Relaxed structures: IrCo

Biaxial strain was applied to IrCo in the (11-20) plane. Positive strain is tensile. Indices refer to the conventional cell of the ordered crystal (R-3m). On the cubic axes of the simpler crystal in which Co and Ir aren't told apart, (11-20) is of the type {110}. The atoms and the rest of the lattice relaxed, so that the only stress is the imposed one.

IrCo (R-3m), -0.8% biaxial strain in the (11-20) plane, spin-polarized, relaxed in PBEsol (VASP):
{"group": "C2/m", "cell": {"a": 4.527, "b": 2.647, "c": 4.374, "beta": 110.18}, "sites": [["Co", "2d", 0, 0.5, 0.5], ["Ir", "2a", 0, 0, 0]]}

IrCo (R-3m), -1.6% biaxial strain in the (11-20) plane, spin-polarized, relaxed in PBEsol (VASP):
{"group": "C2/m", "cell": {"a": 4.491, "b": 2.66, "c": 4.339, "beta": 110.18}, "sites": [["Co", "2d", 0, 0.5, 0.5], ["Ir", "2a", 0, 0, 0]]}

IrCo (R-3m), -2.4% biaxial strain in the (11-20) plane, spin-polarized, relaxed in PBEsol (VASP):
{"group": "C2/m", "cell": {"a": 4.454, "b": 2.675, "c": 4.304, "beta": 110.18}, "sites": [["Co", "2d", 0, 0.5, 0.5], ["Ir", "2a", 0, 0, 0]]}

IrCo (R-3m), -2.4% biaxial strain in the (11-20) plane, other dimensions held, spin-polarized, relaxed in PBEsol (VASP):
{"group": "C2/m", "cell": {"a": 4.454, "b": 2.635, "c": 4.304, "beta": 110.18}, "sites": [["Co", "2d", 0, 0.5, 0.5], ["Ir", "2a", 0, 0, 0]]}
